Relaxed structures: WS2

Sheets with different numbers of (0001) layers were taken from layered WS2, stacked as in the bulk. Each sheet stands free in vacuum, and its atoms and in-plane lattice relaxed.

A sheet of WS2 (R3m), 5 layers, relaxed in PBE+D3(BJ) (GPAW):
15
Lattice="3.1563 0 0 -1.5782 2.7335 0 0 0 40.283" pbc="T T F"
S 0 1.822 6.454
W 1.578 0.911 8.032
S 0 1.822 9.606
S 0 0 12.517
W 0 1.822 14.092
S 0 0 15.665
S 1.578 0.911 18.568
W 0 0 20.143
S 1.578 0.911 21.716
S 0 1.822 24.618
W 1.578 0.911 26.193
S 0 1.822 27.767
S 0 0 30.676
W 0 1.822 32.251
S 0 0 33.829
